Relaxed structures: Ga7AlAs8

The amount of Se in Ga7AlAs8 was varied, by putting it in place of one As atom (site 7 of 8) in cells of 48 and 16 atoms. In each cell the atoms and the lattice relaxed.

Ga7AlAs8 (P3m1), relaxed in LDA (VASP):
{"group": "P3m1", "cell": {"a": 3.958, "c": 26.086}, "sites": [["Al", "1a", 0, 0, 0.3753], ["As", "1a", 0, 0, 0.0313], ["As", "1a", 0, 0, 0.2813], ["As", "1a", 0, 0, 0.5318], ["As", "1a", 0, 0, 0.7815], ["As", "1b", "1/3", "2/3", 0.1562], ["As", "1b", "1/3", "2/3", 0.4069], ["As", "1b", "1/3", "2/3", 0.6566], ["As", "1b", "1/3", "2/3", 0.9064], ["Ga", "1a", 0, 0, 0.1248], ["Ga", "1a", 0, 0, 0.6252], ["Ga", "1a", 0, 0, 0.875], ["Ga", "1b", "1/3", "2/3", 0.2495], ["Ga", "1b", "1/3", "2/3", 0.5003], ["Ga", "1b", "1/3", "2/3", 0.7501], ["Ga", "1b", "1/3", "2/3", 0.9999]]}

Se substituting for As (site 7 of 8) in Ga7AlAs8 (P3m1), 4.17% Se, relaxed in r2SCAN (VASP):
{"group": "P31m", "cell": {"a": 6.953, "c": 26.301}, "sites": [["Al", "3c", 0, 0.6667, 0.3763], ["As", "1a", 0, 0, 0.4066], ["As", "1a", 0, 0, 0.6563], ["As", "1a", 0, 0, 0.9057], ["As", "2b", "1/3", "2/3", 0.1572], ["As", "2b", "1/3", "2/3", 0.4066], ["As", "2b", "1/3", "2/3", 0.6564], ["As", "2b", "1/3", "2/3", 0.9057], ["As", "3c", 0, 0.6648, 0.282], ["As", "3c", 0, 0.6666, 0.5316], ["As", "3c", 0, 0.6667, 0.7811], ["As", "3c", 0, 0.6671, 0.0303], ["Ga", "1a", 0, 0, 0.2543], ["Ga", "1a", 0, 0, 0.5008], ["Ga", "1a", 0, 0, 0.75], ["Ga", "1a", 0, 0, 0.9991], ["Ga", "2b", "1/3", "2/3", 0.251], ["Ga", "2b", "1/3", "2/3", 0.5008], ["Ga", "2b", "1/3", "2/3", 0.75], ["Ga", "2b", "1/3", "2/3", 0.9991], ["Ga", "3c", 0, 0.6545, 0.1231], ["Ga", "3c", 0, 0.6666, 0.8746], ["Ga", "3c", 0, 0.6666, 0.6255], ["Se", "1a", 0, 0, 0.1563]]}

Se substituting for As (site 7 of 8) in Ga7AlAs8 (P3m1), 4.17% Se, relaxed in PBEsol (GPAW):
{"group": "P31m", "cell": {"a": 6.978, "c": 26.374}, "sites": [["Al", "3c", 0, 0.3332, 0.6236], ["As", "1a", 0, 0, 0.0945], ["As", "1a", 0, 0, 0.3438], ["As", "1a", 0, 0, 0.5934], ["As", "2b", "1/3", "2/3", 0.0942], ["As", "2b", "1/3", "2/3", 0.3438], ["As", "2b", "1/3", "2/3", 0.5935], ["As", "2b", "1/3", "2/3", 0.8426], ["As", "3c", 0, 0.3326, 0.9697], ["As", "3c", 0, 0.3334, 0.219], ["As", "3c", 0, 0.3334, 0.4686], ["As", "3c", 0, 0.3351, 0.7178], ["Ga", "1a", 0, 0, 0.0011], ["Ga", "1a", 0, 0, 0.2501], ["Ga", "1a", 0, 0, 0.4993], ["Ga", "1a", 0, 0, 0.7458], ["Ga", "2b", "1/3", "2/3", 0.0008], ["Ga", "2b", "1/3", "2/3", 0.2501], ["Ga", "2b", "1/3", "2/3", 0.4994], ["Ga", "2b", "1/3", "2/3", 0.7487], ["Ga", "3c", 0, 0.3334, 0.3747], ["Ga", "3c", 0, 0.3336, 0.1254], ["Ga", "3c", 0, 0.344, 0.8767], ["Se", "1a", 0, 0, 0.8435]]}

Se substituting for As (site 7 of 8) in Ga7AlAs8 (P3m1), 12.5% Se, relaxed in r2SCAN (VASP):
16
Lattice="4.044 0 0 -2.022 -3.5022 0 0 0 -26.2238" pbc="T T T"
Ga 0 -2.335 -26.205
As 0 -2.335 -23.744
Ga 0 0 -22.934
As 0 0 -20.469
Ga 0 -2.335 -19.663
As 0 -2.335 -17.195
Ga 0 0 -16.395
As 0 0 -13.92
Ga 0 -2.335 -13.124
As 0 -2.335 -10.642
Al 0 0 -9.866
As 0 0 -7.378
Ga 0 -2.335 -6.669
Se 0 -2.335 -4.149
Ga 0 0 -3.255
As 0 0 -0.791

Se substituting for As (site 7 of 8) in Ga7AlAs8 (P3m1), 12.5% Se, relaxed in PBEsol (GPAW):
16
Lattice="4.0587 0 0 -2.0293 -3.5149 0 0 0 -26.2554" pbc="T T T"
Ga 0 -2.343 -26.242
As 0 -2.343 -23.775
Ga 0 0 -22.967
As 0 0 -20.494
Ga 0 -2.343 -19.688
As 0 -2.343 -17.212
Ga 0 0 -16.413
As 0 0 -13.93
Ga 0 -2.343 -13.134
As 0 -2.343 -10.646
Al 0 0 -9.877
As 0 0 -7.386
Ga 0 -2.343 -6.675
Se 0 -2.343 -4.155
Ga 0 0 -3.269
As 0 0 -0.797

Se substituting for As (site 7 of 8) in Ga7AlAs8 (P3m1), 12.5% Se, relaxed in LDA (VASP):
16
Lattice="4.0082 0 0 -2.0041 -3.4712 0 0 0 -25.8781" pbc="T T T"
As 0 -2.314 -23.446
Ga 0 0 -22.649
As 0 0 -20.208
Ga 0 -2.314 -19.414
As 0 -2.314 -16.97
Ga 0 0 -16.183
As 0 0 -13.734
Ga 0 -2.314 -12.95
As 0 -2.314 -10.496
Al 0 0 -9.72
As 0 0 -7.246
Ga 0 -2.314 -6.558
Se 0 -2.314 -4.072
Ga 0 0 -3.223
As 0 0 -0.793
Ga 0 -2.314 -0.003
